Relaxed structures from a DFT study of interstitial Si in As2Te3 (C2/m)

They can include metastable forms and reference structures, such as a clean host or a free molecule. Learned potentials proposed many of the starting structures, and made any amorphous part.

A periodic cell (As20SiTe30, charge +2), relaxed in r2SCAN+rVV10:
51
Lattice="-0.8559 0 9.9521 7.3066 -10.0542 0.0239 7.3066 10.0542 0.0239" pbc="T T T"
Te 5.366 -2.053 0.216
Te 5.395 2.011 0.301
Te 5.373 -6.098 0.397
Te 12.713 0.034 0.373
Te 5.457 6.1 0.381
As 2.856 -2.228 1.257
As 10.184 -3.898 1.407
As 10.169 0.013 1.428
As 2.911 2.125 1.427
As 10.098 3.856 1.439
Te 7.541 -3.866 2.669
Te 7.574 -0.008 2.752
Te 7.469 3.899 2.769
Te 7.507 -7.83 2.906
Te 7.631 7.955 2.933
Te 4.132 -0.091 3.24
Te 3.714 -4.151 3.284
Te 3.73 4.109 3.34
Te 11.06 -1.963 3.381
Te 11.005 1.992 3.355
As 8.555 -5.765 4.227
As 8.581 -1.971 4.245
Si 2.021 -0.825 4.288
As 8.535 1.967 4.279
As 8.575 5.804 4.264
As 0.705 0.911 5.119
As 5.077 1.904 5.443
As 5.189 -2.039 5.583
As 5.294 6.069 5.736
As 5.177 -6.07 5.783
As 12.619 0.076 5.925
Te 2.636 -2.063 6.445
Te 2.617 2.127 6.516
Te 10.13 -3.97 6.623
Te 9.981 3.983 6.613
Te 10.099 -0.002 6.654
Te 6.157 0.009 6.99
Te 6.191 3.932 7.058
Te 6.183 -4.013 7.155
Te 6.323 8.062 7.286
Te 6.096 -7.928 7.505
As 3.623 -4.225 8.627
As 10.918 -1.944 8.578
As 3.503 0.025 8.623
As 10.759 1.94 8.597
As 3.682 4.212 8.648
Te 8.386 -1.988 9.589
Te 8.364 5.921 9.59
Te 8.421 -5.976 9.688
Te 1.025 0.015 9.684
Te 8.223 1.934 9.652

A periodic cell (As20SiTe30, charge +4), relaxed in r2SCAN+rVV10:
51
Lattice="-0.8559 0 9.9521 7.3066 -10.0542 0.0239 7.3066 10.0542 0.0239" pbc="T T T"
Te 5.421 -5.914 0.348
Te 5.31 -2.007 0.324
Te 12.67 0.059 0.381
Te 5.423 1.89 0.361
Te 5.357 5.967 0.377
As 10.165 -4.489 1.289
As 2.73 -2.006 1.349
As 10.195 0.472 1.29
As 2.827 1.821 1.41
As 10.137 4.219 1.428
Si 8.708 -1.987 2.245
Te 7.487 -8.088 2.706
Te 7.332 -4.12 2.708
Te 7.499 4.063 2.713
Te 7.377 8.045 2.685
Te 7.316 0.099 2.77
Te 10.962 2.073 3.287
Te 3.633 3.956 3.269
Te 3.581 -4.007 3.38
Te 10.94 -2.019 3.439
Te 3.573 -0.014 3.384
As 8.485 -6.071 4.221
As 1.069 -0.046 4.194
As 8.512 2.058 4.237
As 8.384 6.08 4.216
As 9.158 -2.019 5.359
As 5.365 -5.985 5.671
As 5.347 -2.008 5.679
As 5.377 1.966 5.686
As 12.559 -0.046 5.837
As 5.263 6.074 5.814
Te 2.847 -2.009 6.529
Te 2.874 2.035 6.487
Te 10.168 4.002 6.503
Te 10.028 -4.102 6.663
Te 10.016 0.068 6.671
Te 6.275 -8.041 7.176
Te 6.297 -3.998 7.212
Te 6.3 -0.029 7.227
Te 6.287 4.02 7.186
Te 6.228 8.041 7.369
As 3.572 -3.914 8.51
As 3.571 -0.092 8.506
As 10.94 2.352 8.57
As 3.644 3.686 8.563
As 10.915 -2.023 8.883
Te 8.367 -6.254 9.485
Te 1.009 -0.044 9.538
Te 8.365 2.225 9.491
Te 8.317 6.078 9.565
Te 8.195 -2.032 9.651

A periodic cell (As20SiTe30), relaxed in r2SCAN+rVV10:
51
Lattice="-0.8559 0 9.9521 7.3066 -10.0542 0.0239 7.3066 10.0542 0.0239" pbc="T T T"
Te 5.428 -2.04 0.239
Te 5.4 -6.041 0.317
Te 12.696 -0.061 0.376
Te 5.412 1.999 0.399
Te 5.491 6.054 0.514
As 2.804 2.051 1.313
As 3.002 -2.115 1.381
As 10.14 3.874 1.408
As 10.239 -4.013 1.476
As 10.183 -0.084 1.465
Te 7.253 -7.971 2.34
Te 7.405 -3.832 2.493
Te 7.543 -0.003 2.82
Te 7.521 3.923 2.849
Te 7.581 7.937 2.957
Te 3.791 -4.083 3.341
Te 3.965 -0.042 3.293
Te 11.04 1.975 3.371
Te 10.961 -2.028 3.455
Te 3.365 3.999 3.514
As 8.116 -6.035 3.971
As 8.435 -2.071 4.218
As 8.576 1.981 4.321
As 8.646 5.851 4.302
Si 1.798 -0.638 4.352
As 7.814 -8.765 4.831
As 5.072 -1.97 5.558
As 5.159 -6.085 5.767
As 12.785 0.135 5.771
As 5.351 2.02 5.767
As 5.471 6.055 5.779
Te 2.508 -1.899 6.481
Te 10.278 -4.053 6.574
Te 9.978 3.978 6.591
Te 10.109 -0.078 6.694
Te 2.916 2.11 6.691
Te 6.144 -3.957 7.067
Te 6.242 -0.109 7.125
Te 6.438 4.039 7.282
Te 6.393 8.113 7.266
Te 6.131 -7.977 7.471
As 10.867 -2.018 8.462
As 3.615 0.137 8.541
As 3.58 -4.154 8.623
As 10.786 1.829 8.569
As 3.778 4.114 8.676
Te 8.496 -5.959 9.589
Te 8.402 -2.06 9.641
Te 1.087 0.026 9.586
Te 8.256 1.914 9.717
Te 8.384 5.991 9.69

A periodic cell (As20SiTe30, charge +1, atomic moments summing to 0.6 μB), relaxed in r2SCAN+rVV10:
51
Lattice="-0.8559 0 9.9521 7.3066 -10.0542 0.0239 7.3066 10.0542 0.0239" pbc="T T T"
Te 5.376 -6.081 0.343
Te 5.455 -2.076 0.252
Te 12.71 -0.017 0.384
Te 5.463 2.013 0.388
Te 5.495 6.086 0.444
As 10.224 -3.96 1.427
As 2.989 -2.171 1.379
As 10.164 -0.04 1.421
As 2.875 2.096 1.361
As 10.092 3.863 1.419
Te 7.391 -7.923 2.423
Te 7.473 -3.828 2.532
Te 7.558 -0.007 2.796
Te 7.525 3.928 2.861
Te 7.641 7.937 2.96
Te 3.818 -4.134 3.328
Te 4.033 -0.07 3.339
Te 11.027 1.967 3.341
Te 11.024 -1.984 3.414
Te 3.469 4.07 3.472
As 8.225 -5.934 4.009
As 8.518 -2.027 4.224
As 8.589 1.961 4.323
As 8.691 5.833 4.348
Si 1.848 -0.671 4.37
As 0.644 1.277 4.875
As 5.066 -2 5.525
As 5.133 1.95 5.604
As 5.301 6.065 5.722
As 5.145 -6.088 5.765
As 12.665 0.098 5.855
Te 2.531 -1.941 6.493
Te 9.958 3.963 6.596
Te 10.158 -4.038 6.653
Te 10.121 -0.054 6.653
Te 2.765 2.091 6.747
Te 6.205 -0.06 6.998
Te 6.119 -3.986 7.085
Te 6.297 3.988 7.092
Te 6.317 8.064 7.25
Te 6.111 -7.977 7.489
As 10.894 -2.029 8.529
As 3.602 -4.184 8.634
As 3.616 0.106 8.613
As 10.812 1.871 8.62
As 3.791 4.137 8.665
Te 8.491 -5.984 9.641
Te 8.382 -2.038 9.586
Te 1.111 0.023 9.654
Te 8.246 1.93 9.681
Te 8.371 5.999 9.686

A periodic cell (As20SiTe30, charge +3, atomic moments summing to 0.6 μB), relaxed in r2SCAN+rVV10:
51
Lattice="-0.8559 0 9.9521 7.3066 -10.0542 0.0239 7.3066 10.0542 0.0239" pbc="T T T"
Te 5.399 -1.999 0.186
Te 5.434 -6.074 0.337
Si 2.895 -2.008 0.287
Te 5.432 2.073 0.311
Te 12.753 -0.066 0.405
Te 5.443 6.135 0.375
As 2.914 2.23 1.335
As 10.176 -3.895 1.366
As 10.178 -0.085 1.36
As 10.211 3.832 1.354
Te 7.399 -3.953 2.628
As 2.575 -2.014 2.6
Te 7.391 -0.043 2.61
Te 7.397 3.924 2.649
Te 7.455 -7.925 2.729
Te 10.89 1.988 3.349
Te 3.62 4.071 3.321
Te 7.41 8.059 3.345
Te 10.868 -1.989 3.4
Te 3.635 0.203 3.538
Te 3.554 -4.247 3.603
As 8.401 -5.88 4.14
As 8.351 1.917 4.109
As 8.365 -1.991 4.163
As 1.193 0.513 4.497
As 8.357 5.573 4.454
As 5.392 -6.094 5.703
As 5.324 -2.01 5.668
As 5.335 2.09 5.682
As 12.757 0.007 5.828
As 5.436 6.049 5.798
Te 10.244 -3.996 6.534
Te 2.867 -2.012 6.511
Te 10.255 0.009 6.537
Te 2.831 2.147 6.553
Te 10.195 3.904 6.576
Te 6.308 -4.038 7.18
Te 6.285 0.043 7.159
Te 6.371 -8.005 7.292
Te 6.332 3.987 7.271
Te 6.398 8.053 7.32
As 3.657 -4.18 8.337
As 3.644 0.154 8.329
As 10.975 -1.991 8.509
As 11.001 1.907 8.615
As 3.693 4.169 8.611
Te 1.037 0.112 9.366
Te 8.35 5.926 9.37
Te 8.425 -2.001 9.519
Te 8.405 1.955 9.548
Te 8.401 -5.951 9.573

A periodic cell (As20SiTe30, charge +4), relaxed in r2SCAN+rVV10:
51
Lattice="-0.8559 0 9.9521 7.3066 -10.0542 0.0239 7.3066 10.0542 0.0239" pbc="T T T"
Te 5.318 -6.032 0.164
Te 5.371 -1.946 0.304
Si 10.109 3.991 0.315
Te 12.689 -0.072 0.363
Te 5.408 2.105 0.396
Te 5.4 5.956 0.39
As 10.118 -4.136 1.376
As 2.883 -1.761 1.403
As 10.188 -0.243 1.411
As 2.799 2.145 1.351
Te 7.404 -8.015 2.625
Te 7.404 -4.051 2.615
As 9.858 4.006 2.634
Te 7.482 -0.082 2.893
Te 7.546 8.077 3.032
Te 10.929 -2.085 3.336
Te 3.667 0.081 3.303
Te 7.431 3.885 3.316
Te 3.531 4.025 3.377
Te 3.815 -3.91 3.493
Te 10.983 1.838 3.612
As 8.322 -6.03 4.16
As 8.422 -2.171 4.21
As 1.172 0.188 4.202
As 8.548 1.586 4.641
As 8.805 6.496 4.752
As 5.221 -6.057 5.67
As 5.236 -1.969 5.661
As 12.642 -0.074 5.717
As 5.382 2.027 5.799
As 5.412 5.992 5.792
Te 2.695 -1.854 6.526
Te 10.112 -0.144 6.518
Te 2.872 2.044 6.531
Te 10.211 -4.044 6.561
Te 10.072 3.999 6.584
Te 6.219 -8.09 7.197
Te 6.179 -3.985 7.157
Te 6.266 -0.06 7.241
Te 6.351 4.008 7.342
Te 6.326 8.044 7.274
As 3.575 -3.917 8.405
As 10.897 1.824 8.415
As 3.618 4.037 8.491
As 10.948 -2.191 8.655
As 3.65 0.209 8.674
Te 8.278 1.857 9.421
Te 8.36 -6.03 9.515
Te 8.255 6.126 9.461
Te 8.37 -2.082 9.587
Te 1.058 0.066 9.587

A periodic cell (As20SiTe30, charge +2), relaxed in r2SCAN+rVV10:
51
Lattice="-0.8559 0 9.9521 7.3066 -10.0542 0.0239 7.3066 10.0542 0.0239" pbc="T T T"
Te 5.418 -6.005 0.402
Te 5.434 -2.118 0.387
Te 12.711 0.042 0.435
Te 5.451 1.942 0.385
Te 5.492 6.029 0.389
As 8.673 -4.05 0.847
As 2.901 -2.111 1.425
As 10.171 0.117 1.418
As 2.928 1.831 1.428
As 10.187 4.062 1.45
Si 10.806 -4.035 1.928
Te 7.402 4.023 2.62
Te 7.41 -0.037 2.717
Te 7.433 8.031 2.657
Te 7.524 -8.023 2.86
Te 3.63 -0.027 3.4
Te 10.845 1.967 3.424
Te 3.781 3.994 3.437
Te 3.532 -4.06 3.451
Te 7.247 -4.082 3.52
Te 10.978 -2.007 3.478
As 1.118 -0.072 4.193
As 8.32 2.016 4.156
As 8.317 6.013 4.178
As 8.482 -1.891 4.394
As 8.654 -6.189 4.511
As 12.777 -0.014 5.826
As 5.451 1.985 5.797
As 5.433 6.027 5.795
As 5.453 -6.083 5.869
As 5.454 -2.02 5.869
Te 10.254 -4.031 6.618
Te 2.944 -2.017 6.564
Te 10.262 -0.005 6.593
Te 2.936 1.974 6.583
Te 10.246 3.971 6.578
Te 6.422 0.022 7.344
Te 6.432 3.999 7.271
Te 6.435 8.041 7.293
Te 6.417 -8.113 7.36
Te 6.393 -4.056 7.368
As 3.626 -4.069 8.517
As 10.981 -1.924 8.537
As 3.662 3.941 8.487
As 3.71 -0.115 8.647
As 10.971 2.064 8.641
Te 8.368 -1.874 9.335
Te 8.371 -6.222 9.362
Te 1.147 -0.07 9.624
Te 8.414 2.041 9.617
Te 8.409 6.01 9.618

A periodic cell (As20SiTe30, charge +1, atomic moments summing to 0.6 μB), relaxed in r2SCAN+rVV10:
51
Lattice="-0.8559 0 9.9521 7.3066 -10.0542 0.0239 7.3066 10.0542 0.0239" pbc="T T T"
Te 5.304 6.054 0.224
Te 5.409 -6.056 0.314
Te 5.41 -1.942 0.329
Te 12.674 -0.025 0.324
Te 5.358 2.09 0.276
As 10.099 -3.976 1.371
As 2.91 -2.009 1.378
As 10.131 0.027 1.392
As 2.806 2.027 1.406
As 10.164 3.956 1.366
Te 7.547 -8.033 2.747
Te 7.487 0.057 2.717
Te 7.503 4.048 2.736
Te 7.506 -3.994 2.751
Te 7.486 8.045 2.771
Te 3.786 -4.019 3.276
Te 10.969 -1.977 3.327
Te 3.71 0.038 3.301
Te 10.992 2.026 3.336
Te 3.722 4.08 3.281
Si 8.659 6.053 3.86
As 8.559 -6.006 4.244
As 8.501 -1.98 4.199
As 1.248 -0.001 4.233
As 8.519 2.027 4.227
As 5.029 1.959 5.547
As 5.198 -2.132 5.645
As 5.04 6.033 5.602
As 5.666 -6.092 5.748
As 12.52 0.065 5.724
As 8.411 6.009 6.199
Te 10.321 4.027 6.449
Te 2.635 -1.899 6.474
Te 10.028 0.073 6.548
Te 2.597 1.996 6.532
Te 9.905 -3.985 6.562
Te 6.154 -0.03 7.006
Te 6.078 3.966 7.028
Te 6.087 8.069 7.143
Te 6.386 -3.985 7.209
Te 6.393 -8.144 7.296
As 10.782 -2.001 8.516
As 10.893 1.929 8.544
As 3.424 4.079 8.475
As 3.569 0.145 8.636
As 3.691 -4.093 8.651
Te 8.378 2.018 9.537
Te 8.249 -5.996 9.625
Te 8.249 -1.949 9.625
Te 1.035 0.018 9.619
Te 8.437 6.036 9.611

A periodic cell (As20SiTe30, charge +1, atomic moments summing to 0.6 μB), relaxed in r2SCAN+rVV10:
51
Lattice="-0.8559 0 9.9521 7.3066 -10.0542 0.0239 7.3066 10.0542 0.0239" pbc="T T T"
Te 5.35 -6.052 0.332
Te 5.324 -2.051 0.322
Te 5.414 2.011 0.287
Te 5.336 6.074 0.326
Te 12.669 0.029 0.358
As 10.101 -3.897 1.319
As 2.784 -2.133 1.293
As 2.894 2.02 1.267
As 10.159 0.06 1.45
As 10.149 3.958 1.447
Te 7.51 -0.002 2.842
Te 7.507 4.016 2.845
Te 7.571 -8.039 2.915
Te 7.525 -4.053 2.855
Te 7.522 8.086 2.859
Te 11.141 2.013 3.243
Te 3.7 -4.031 3.364
Te 11.012 -1.995 3.392
Te 3.847 -0.026 3.498
Te 3.849 4.056 3.51
As 8.654 2.01 4.242
As 8.545 -2.008 4.289
As 1.258 -0.008 4.332
As 8.542 6.031 4.287
As 8.564 -6.019 4.359
Si 4.169 2.015 5.015
As 5.074 -6.094 5.698
As 5.118 -2.172 5.723
As 12.387 0.07 5.725
As 5.142 6.198 5.728
As 6.336 1.995 5.932
Te 9.915 0.003 6.644
Te 9.908 4.018 6.637
Te 9.985 -3.97 6.677
Te 2.658 -2.055 6.655
Te 2.341 2.02 6.661
Te 6.074 -8.034 7.223
Te 6.126 -4.154 7.2
Te 6.137 8.184 7.204
Te 6.249 -0.326 7.283
Te 6.255 4.33 7.279
As 3.523 -4.102 8.523
As 10.844 -1.932 8.55
As 3.597 -0.103 8.558
As 10.807 2.009 8.598
As 3.606 4.123 8.551
Te 8.289 -2.023 9.649
Te 8.278 6.042 9.65
Te 8.356 -6.033 9.676
Te 1.047 0.018 9.654
Te 8.262 2.011 9.691

A periodic cell (As20SiTe30), relaxed in r2SCAN+rVV10:
51
Lattice="-0.8559 0 9.9521 7.3066 -10.0542 0.0239 7.3066 10.0542 0.0239" pbc="T T T"
Te 5.445 -2.038 0.33
Te 5.516 2.047 0.289
Te 5.326 -6.063 0.369
Te 5.53 6.137 0.368
Te 12.698 0.086 0.451
As 2.916 -1.969 1.236
As 10.302 -3.95 1.391
As 3.058 2.075 1.408
As 10.088 3.918 1.359
As 10.242 0.036 1.53
Te 7.35 -0.055 2.774
Te 7.311 4.117 2.801
Te 7.704 -4.027 2.958
Te 7.651 8.052 3.029
Te 7.743 -8.111 3.06
Te 3.837 -3.955 3.45
Te 11.081 -1.909 3.5
Te 4.003 -0.051 3.492
Te 3.956 4.047 3.485
Te 10.712 2.077 3.626
As 5.32 -6.214 3.738
As 8.565 -1.926 4.327
As 8.577 5.928 4.349
As 7.457 2.022 4.43
As 8.818 -6.068 4.492
As 1.536 -0.058 4.484
As 4.998 2.008 5.294
As 5.164 -1.987 5.669
As 12.322 -0.006 5.67
As 5.165 6.08 5.706
Si 5.035 -6.059 6.098
Te 10.02 -3.967 6.701
Te 2.722 -2.003 6.668
Te 9.919 -0.001 6.742
Te 9.895 4.016 6.731
Te 2.379 2.07 6.899
Te 6.136 4.001 7.03
Te 6.146 0.074 7.076
Te 6.235 -4.085 7.173
Te 6.173 8.153 7.178
Te 6.064 -8.087 7.256
As 3.654 0.092 8.449
As 3.645 3.977 8.421
As 3.612 -4.05 8.584
As 10.821 1.967 8.584
As 10.985 -1.954 8.67
Te 1.126 0.071 9.714
Te 8.277 1.994 9.728
Te 8.381 6.085 9.651
Te 8.484 -6.007 9.781
Te 8.424 -1.993 9.761

A periodic cell (As20SiTe30, charge +3, atomic moments summing to 0.6 μB), relaxed in r2SCAN+rVV10:
51
Lattice="-0.8559 0 9.9521 7.3066 -10.0542 0.0239 7.3066 10.0542 0.0239" pbc="T T T"
Te 5.531 6.023 0.346
Te 5.418 -6.001 0.406
Te 5.427 -2.112 0.402
Te 12.718 0.062 0.415
Te 5.443 1.916 0.37
As 8.795 -4.039 0.932
As 2.884 -2.127 1.436
As 10.19 0.176 1.428
As 2.933 1.78 1.435
As 10.179 4.076 1.446
Si 10.93 -4.035 1.973
Te 7.408 4.028 2.603
Te 7.428 8.01 2.634
Te 7.455 -0.046 2.798
Te 7.541 -8.037 2.902
Te 3.55 -4.058 3.441
Te 7.368 -4.066 3.417
Te 3.625 -0.06 3.421
Te 10.859 2.005 3.44
Te 3.871 3.953 3.424
Te 11.099 -1.972 3.45
As 1.102 -0.118 4.2
As 8.328 2.057 4.172
As 8.325 6.007 4.168
As 8.619 -1.874 4.406
As 8.745 -6.233 4.505
As 5.419 -6.054 5.826
As 5.407 -2.043 5.823
As 12.758 -0.026 5.831
As 5.417 1.998 5.792
As 5.378 6.028 5.829
Te 10.193 -4.032 6.645
Te 2.904 -2.038 6.568
Te 10.227 0.01 6.559
Te 2.892 1.97 6.557
Te 10.216 3.99 6.572
Te 6.399 -8.075 7.31
Te 6.383 -4.048 7.33
Te 6.383 -0.013 7.291
Te 6.355 3.989 7.308
Te 6.376 8.044 7.334
As 3.62 -4.06 8.506
As 10.917 -1.916 8.533
As 3.611 3.933 8.518
As 3.696 -0.152 8.647
As 10.982 2.096 8.642
Te 8.279 -6.26 9.423
Te 8.269 -1.82 9.371
Te 1.13 -0.068 9.615
Te 8.415 2.041 9.605
Te 8.411 6.011 9.597

A periodic cell (As40SiTe60, charge +3, atomic moments summing to 0.7 μB), relaxed in r2SCAN+rVV10:
101
Lattice="-14.6132 0 -0.0479 -6.4507 10.0542 -9.9761 -6.4507 -10.0542 -9.9761" pbc="T T T"
Te -14.784 0.015 -19.63
As -17.348 0.011 -18.565
Te -12.631 -2.004 -17.11
Te -19.942 0 -17.141
Te -12.652 2.031 -17.037
Te -23.752 0.018 -16.693
Te -16.416 -2.013 -16.649
Te -16.443 2.013 -16.623
As -11.557 -3.996 -15.589
As -18.849 -2.003 -15.616
As -11.568 0 -15.586
As -18.899 2.032 -15.648
As -11.545 3.967 -15.411
As -15.059 -4.041 -14.423
As -22.375 -2.027 -14.402
As -15.029 0 -14.403
As -22.353 1.987 -14.361
As -15.122 4.003 -14.375
Te -10.204 -6.033 -13.352
Te -17.491 -4.022 -13.405
Te -10.204 -1.991 -13.358
Te -17.47 0.004 -13.388
Te -10.204 2.01 -13.357
Te -17.554 4.026 -13.358
Te -10.225 6.043 -13.313
Te -13.971 -6.059 -12.918
Te -21.286 -4.031 -12.914
Te -13.982 -2.023 -12.896
Te -21.294 0.009 -12.901
Te -14.013 2.019 -12.859
Te -21.313 4.014 -12.858
Te -14.064 6.018 -12.849
As -16.578 -6.145 -11.509
As -16.604 -1.947 -11.508
As -9.299 -8.017 -11.353
As -9.318 -4.034 -11.412
As -9.295 -0.039 -11.357
As -16.605 2.054 -11.435
As -9.32 4.01 -11.371
As -16.63 6.018 -11.437
As -9.311 8.055 -11.362
Te -19.203 -6.303 -10.677
Te -19.23 -1.788 -10.643
Te -19.172 2.06 -10.37
Te -11.852 -8.036 -10.328
Te -11.851 -4.023 -10.338
Te -11.848 -0.008 -10.33
Te -11.862 4.016 -10.321
Te -19.195 6.04 -10.343
Te -11.857 8.055 -10.317
Te -15.664 -8.08 -9.707
Te -8.358 -6.013 -9.667
Te -15.631 -4.018 -9.678
Te -8.357 -2.024 -9.664
Te -15.68 0.034 -9.708
Te -8.343 2.011 -9.658
Te -15.656 4.043 -9.699
Te -8.353 6.039 -9.673
Te -15.642 8.012 -9.696
As -19.778 -4.056 -9.288
As -18.222 -8.17 -8.646
As -10.918 -6.016 -8.593
As -10.918 -2.005 -8.595
As -18.224 0.143 -8.649
As -10.899 2.023 -8.593
As -18.215 4.073 -8.633
As -10.901 6.047 -8.599
As -18.198 8.008 -8.617
Si -17.655 -4.02 -8.205
Te -13.518 -6.031 -7.193
Te -13.521 -1.982 -7.19
Te -13.492 2.043 -7.152
Te -6.214 0.038 -7.058
Te -6.189 4.065 -7.136
Te -13.479 6.039 -7.133
Te -17.32 -6.037 -6.684
Te -17.321 -1.994 -6.699
Te -17.304 2.001 -6.714
Te -9.955 4.018 -6.673
Te -17.275 6.032 -6.682
Te -10.04 -4.022 -6.635
Te -6.416 -3.966 -6.589
Te -9.991 -0.005 -6.65
As -12.489 -4.005 -5.667
As -12.446 0.009 -5.671
As -5.126 2.072 -5.617
As -12.384 4.047 -5.628
As -5.083 -1.86 -5.438
As -15.93 -4.032 -4.369
As -8.687 -2.032 -4.411
As -15.923 -0.002 -4.391
As -8.583 1.97 -4.449
As -15.928 4.014 -4.433
Te -11.113 -2.015 -3.376
Te -3.766 0.032 -3.365
Te -11.016 1.999 -3.406
Te -14.862 -2.019 -2.887
Te -7.56 -0.04 -2.907
Te -14.855 1.976 -2.94
As -10.141 -0.072 -1.456
Te -12.707 -0.049 -0.381

A periodic cell (As40SiTe60, charge +2), relaxed in r2SCAN+rVV10:
101
Lattice="-14.6132 0 -0.0479 -6.4507 10.0542 -9.9761 -6.4507 -10.0542 -9.9761" pbc="T T T"
Te -14.785 0.019 -19.616
As -17.328 0.004 -18.525
Te -12.623 -2.021 -17.063
Te -19.922 -0.01 -17.094
Te -12.661 2.017 -17.019
Te -23.738 0.039 -16.666
Te -16.38 -2.002 -16.612
Te -16.42 2.028 -16.594
As -18.817 -2.017 -15.56
As -11.562 -0.009 -15.551
As -18.883 2.026 -15.613
As -11.537 -4.016 -15.538
As -11.554 3.944 -15.397
As -15.051 -4.029 -14.421
As -22.388 -2.014 -14.412
As -15.017 0.02 -14.4
As -22.362 2.01 -14.355
As -15.102 4.03 -14.349
Te -10.217 -6.039 -13.355
Te -17.492 -4.025 -13.406
Te -10.221 -2 -13.36
Te -17.465 0.013 -13.374
Te -10.218 2.003 -13.343
Te -17.549 4.028 -13.336
Te -10.226 6.037 -13.299
Te -13.961 -6.049 -12.902
Te -21.295 -4.025 -12.921
Te -13.968 -2.009 -12.894
Te -21.302 0.026 -12.911
Te -13.997 2.032 -12.839
Te -21.303 4.028 -12.847
Te -14.044 6.031 -12.801
As -16.587 -6.143 -11.508
As -16.596 -1.927 -11.501
As -9.306 -8.024 -11.351
As -9.325 -4.024 -11.411
As -9.308 -0.022 -11.354
As -16.593 2.076 -11.415
As -9.318 4.017 -11.354
As -16.622 6.028 -11.406
As -9.318 8.054 -11.35
Te -19.207 -6.291 -10.672
Te -19.218 -1.764 -10.665
Te -19.154 2.068 -10.354
Te -11.842 -8.043 -10.301
Te -11.849 -4.023 -10.319
Te -11.846 -0.003 -10.307
Te -11.844 4.019 -10.284
Te -19.181 6.032 -10.307
Te -11.845 8.046 -10.281
Te -15.669 -8.08 -9.688
Te -8.359 -6.009 -9.654
Te -15.631 -4.025 -9.663
Te -8.361 -2.019 -9.659
Te -15.67 0.027 -9.685
Te -15.639 4.043 -9.668
Te -15.639 8.019 -9.667
Te -8.335 1.999 -9.646
Te -8.342 6.036 -9.648
As -19.788 -4.026 -9.297
As -18.223 -8.168 -8.65
As -10.907 -6.025 -8.572
As -10.907 -2.016 -8.573
As -18.218 0.126 -8.641
As -10.879 2.012 -8.558
As -18.194 4.066 -8.595
As -10.874 6.037 -8.554
As -18.193 8.006 -8.59
Si -17.665 -4.023 -8.201
Te -13.516 -6.045 -7.169
Te -13.518 -1.997 -7.171
Te -13.476 2.023 -7.123
Te -6.177 4.041 -7.093
Te -13.456 6.033 -7.09
Te -6.213 0.008 -7.045
Te -17.328 -6.034 -6.673
Te -17.326 -2.005 -6.677
Te -17.289 1.979 -6.688
Te -17.254 6.034 -6.655
Te -10.03 -4.022 -6.605
Te -6.429 -4.005 -6.595
Te -9.969 -0.016 -6.62
Te -9.93 4.012 -6.637
As -12.49 -4.018 -5.645
As -12.435 -0.014 -5.643
As -5.117 2.037 -5.582
As -12.368 4.029 -5.589
As -5.103 -1.911 -5.423
As -15.921 -4.021 -4.356
As -8.664 -2.034 -4.382
As -15.917 -0.001 -4.379
As -8.561 1.974 -4.437
As -15.936 4.02 -4.435
Te -11.106 -2.024 -3.359
Te -3.768 0.015 -3.355
Te -11.007 1.99 -3.408
Te -14.853 -2.017 -2.869
Te -7.55 -0.038 -2.872
Te -14.851 1.979 -2.938
As -10.141 -0.08 -1.443
Te -12.705 -0.063 -0.379
